Relaxed structures: BeZn3S4

One point defect at a time was put into BeZn3S4: Zn-on-Be antisite; Zn vacancy (site 2 of 3). The perfect cell has 32 atoms. Its lattice was held, and the atoms relaxed.

BeZn3S4 (R3m), relaxed in r2SCAN (VASP):
{"group": "R3m", "cell": {"a": 3.721, "c": 36.586}, "sites": [["Be", "3a", 0, 0, 0.2506], ["S", "3a", 0, 0, 0.0606], ["S", "3a", 0, 0, 0.3078], ["S", "3a", 0, 0, 0.5669], ["S", "3a", 0, 0, 0.8135], ["Zn", "3a", 0, 0, 0.5032], ["Zn", "3a", 0, 0, 0.7501], ["Zn", "3a", 0, 0, 0.9973]]}

A neutral Zn-on-Be antisite in BeZn3S4 (R3m), 32-atom cell, relaxed in r2SCAN (VASP):
{"group": "R3m", "cell": {"a": 7.442, "c": 36.586}, "sites": [["Be", "9b", 0.0022, 0.5011, 0.7496], ["S", "3a", 0, 0, 0.1874], ["S", "3a", 0, 0, 0.4332], ["S", "3a", 0, 0, 0.6878], ["S", "3a", 0, 0, 0.9394], ["S", "9b", 0.0008, 0.5004, 0.9389], ["S", "9b", 0.1667, 0.3334, 0.0256], ["S", "9b", 0.1667, 0.3335, 0.5197], ["S", "9b", 0.1758, 0.3517, 0.7676], ["Zn", "3a", 0, 0, 0.0028], ["Zn", "3a", 0, 0, 0.2501], ["Zn", "3a", 0, 0, 0.4967], ["Zn", "3a", 0, 0, 0.7505], ["Zn", "9b", 0.004, 0.502, 0.002], ["Zn", "9b", 0.1668, 0.3337, 0.5831], ["Zn", "9b", 0.168, 0.3361, 0.8309]]}

A neutral Zn-on-Be antisite in BeZn3S4 (R3m), 32-atom cell, relaxed in PBEsol (VASP):
{"group": "R3m", "cell": {"a": 7.401, "c": 36.383}, "sites": [["Be", "9b", 0.1676, 0.3352, 0.5836], ["S", "3a", 0, 0, 0.0605], ["S", "3a", 0, 0, 0.3122], ["S", "3a", 0, 0, 0.5671], ["S", "3a", 0, 0, 0.8126], ["S", "9b", 0.0001, 0.5001, 0.3076], ["S", "9b", 0.0189, 0.5094, 0.5658], ["S", "9b", 0.1667, 0.3335, 0.147], ["S", "9b", 0.167, 0.3341, 0.3945], ["Zn", "3a", 0, 0, 0.2494], ["Zn", "3a", 0, 0, 0.5036], ["Zn", "3a", 0, 0, 0.75], ["Zn", "3a", 0, 0, 0.9971], ["Zn", "9b", 0.0004, 0.5002, 0.7503], ["Zn", "9b", 0.0025, 0.5012, 0.5024], ["Zn", "9b", 0.1687, 0.3374, 0.3314]]}

A neutral Zn vacancy (site 2 of 3) in BeZn3S4 (R3m), 32-atom cell, relaxed in r2SCAN (VASP):
{"group": "R3m", "cell": {"a": 7.442, "c": 36.586}, "sites": [["Be", "3a", 0, 0, 0.7497], ["Be", "9b", 0.1667, 0.3334, 0.0828], ["S", "3a", 0, 0, 0.1888], ["S", "3a", 0, 0, 0.4333], ["S", "3a", 0, 0, 0.6921], ["S", "3a", 0, 0, 0.9392], ["S", "9b", 0.0095, 0.5047, 0.9387], ["S", "9b", 0.1667, 0.3334, 0.7665], ["S", "9b", 0.1672, 0.3343, 0.0254], ["S", "9b", 0.1674, 0.3347, 0.52], ["Zn", "3a", 0, 0, 0.0025], ["Zn", "3a", 0, 0, 0.4973], ["Zn", "9b", 0.0059, 0.5029, 0.2506], ["Zn", "9b", 0.1669, 0.3339, 0.3343], ["Zn", "9b", 0.1716, 0.3432, 0.8308]]}

A neutral Zn vacancy (site 2 of 3) in BeZn3S4 (R3m), 32-atom cell, relaxed in PBEsol (VASP):
{"group": "R3m", "cell": {"a": 7.401, "c": 36.383}, "sites": [["Be", "3a", 0, 0, 0.2502], ["Be", "9b", 0.0001, 0.5001, 0.2504], ["S", "3a", 0, 0, 0.0609], ["S", "3a", 0, 0, 0.308], ["S", "3a", 0, 0, 0.5668], ["S", "3a", 0, 0, 0.8103], ["S", "9b", 0.0001, 0.5001, 0.5669], ["S", "9b", 0.0012, 0.5006, 0.3079], ["S", "9b", 0.0017, 0.5009, 0.8133], ["S", "9b", 0.1741, 0.3482, 0.395], ["Zn", "3a", 0, 0, 0.5027], ["Zn", "3a", 0, 0, 0.9975], ["Zn", "9b", 0.0004, 0.5002, 0.9992], ["Zn", "9b", 0.0109, 0.5055, 0.5025], ["Zn", "9b", 0.1704, 0.3407, 0.0825]]}
